Sb3GaN2As2 (Amm2)

This crystal was modelled from In3GaN2As2 (Amm2; itself made from InAs by substitution) by replacing In by Sb.

Method
Structure relaxed by r2SCAN in our DFT code. Relaxed separately: the hybrid HSE06 (our DFT code), PBEsol (our DFT code) and the machine-learned potential PET-OMAD-S.

Computing times, on virtual CPUs of a shared AMD EPYC server
Method | k-points | One run
r2SCAN (our DFT code) | 10×6×6 | 2.3 min on 1 CPU
PBEsol (our DFT code) | 10×6×6 | 96 s on 1 CPU
r2SCAN+rVV10 (VASP) | 10×6×6 | not given
HSE06 (our DFT code) | 8×5×5 | 84 s on 4 CPUs
PET-OMAD-S | n/a | under 1 s on 1 CPU
One run is the wall time to compute the 8-atom cell from scratch, at fixed geometry with those k-points, plus any analysis of its bands, orbitals and charges, which differs between methods.

The cell's proportions changed by 58% as it relaxed. A machine-learned potential finds that this structure, once disturbed, distorts and gains at least 67 meV per atom. HSE06 tends to make a metal's bands too wide and its moments too large, so a GGA is often nearer to measurement. The density of states is a broadened average over interpolated bands, and can be 20% or more from the value at the Fermi level itself.

Structure
Orthorhombic, Amm2 (No. 38), with a = 3.591 Å, b = 9.916 Å, c = 8.996 Å
N 2a (0, 0, 0.032), 2a (0, 0, 0.448)
Ga 2b (1/2, 0, 0.543)
As 4e (1/2, 0.296, 0.216)
Sb 2b (1/2, 0, 0.183), 4d (0, 0.288, 0.430)

Properties
Method | Formation energy (eV/atom) | Volume per atom (Å³) | Density of states at E_F (states/eV per atom) | Highest phonon at Γ (cm⁻¹)
r2SCAN | 0.385 | 20.02 | 0.14 | 487
HSE06 | 0.455 | 19.75 | 0.11 | 502
PBEsol | 0.324 | 19.38 | 0.23 | 466
PET-OMAD-S | 0.314 | 19.37 | n/a | 480

It has no band gap in r2SCAN. It has none in HSE06 either. VdW-DF2 in the program VASP disagrees on the volume per atom, giving 23.19 Å³.

Stability
At 0 K, r2SCAN finds it unstable, with imaginary vibration at the zone centre (down to 155i cm⁻¹). In r2SCAN it is unstable against its elements.